Relaxed structures: MgAu

One point defect at a time was put into MgAu: Au-on-Mg antisite; Au vacancy; Mg-on-Au antisite. The perfect cell has 32 atoms. Its lattice was held, and the atoms relaxed.

MgAu (Pm-3m), relaxed in r2SCAN (VASP):
{"group": "Pm-3m", "cell": {"a": 3.267}, "sites": [["Au", "1a", 0, 0, 0], ["Mg", "1b", 0.5, 0.5, 0.5]]}

A neutral Au-on-Mg antisite in MgAu (Pm-3m), 32-atom cell, relaxed in r2SCAN (VASP):
{"group": "Fm-3m", "cell": {"a": 13.067}, "sites": [["Au", "4a", 0, 0, 0], ["Au", "32f", 0.1238, 0.1238, 0.3762], ["Au", "32f", 0.1283, 0.1283, 0.1283], ["Mg", "4b", 0, 0, 0.5], ["Mg", "8c", 0.25, 0.25, 0.25], ["Mg", "24d", 0, 0.25, 0.25], ["Mg", "24e", 0, 0, 0.2455]]}

A neutral Au-on-Mg antisite in MgAu (Pm-3m), 32-atom cell, relaxed in PBE (Quantum ESPRESSO):
{"group": "Fm-3m", "cell": {"a": 13.218}, "sites": [["Au", "4b", 0, 0, 0.5], ["Au", "32f", 0.124, 0.124, 0.124], ["Au", "32f", 0.1282, 0.1282, 0.3718], ["Mg", "4a", 0, 0, 0], ["Mg", "8c", 0.25, 0.25, 0.25], ["Mg", "24d", 0, 0.25, 0.25], ["Mg", "24e", 0, 0, 0.2548]]}

A neutral Au vacancy in MgAu (Pm-3m), 32-atom cell, relaxed in r2SCAN (VASP):
{"group": "Fm-3m", "cell": {"a": 13.067}, "sites": [["Au", "4b", 0, 0, 0.5], ["Au", "8c", 0.25, 0.25, 0.25], ["Au", "24d", 0, 0.25, 0.25], ["Au", "24e", 0, 0, 0.2492], ["Mg", "32f", 0.1238, 0.1238, 0.1238], ["Mg", "32f", 0.1251, 0.1251, 0.3749]]}

A neutral Au vacancy in MgAu (Pm-3m), 32-atom cell, relaxed in PBE (Quantum ESPRESSO):
{"group": "Fm-3m", "cell": {"a": 13.218}, "sites": [["Au", "4b", 0, 0, 0.5], ["Au", "8c", 0.25, 0.25, 0.25], ["Au", "24d", 0, 0.25, 0.25], ["Au", "24e", 0, 0, 0.2489], ["Mg", "32f", 0.1238, 0.1238, 0.1238], ["Mg", "32f", 0.125, 0.125, 0.375]]}

A neutral Mg-on-Au antisite in MgAu (Pm-3m), 32-atom cell, relaxed in r2SCAN (VASP):
{"group": "Fm-3m", "cell": {"a": 13.067}, "sites": [["Au", "4b", 0, 0, 0.5], ["Au", "8c", 0.25, 0.25, 0.25], ["Au", "24d", 0, 0.25, 0.25], ["Au", "24e", 0, 0, 0.2382], ["Mg", "4a", 0, 0, 0], ["Mg", "32f", 0.1232, 0.1232, 0.3768], ["Mg", "32f", 0.1299, 0.1299, 0.1299]]}
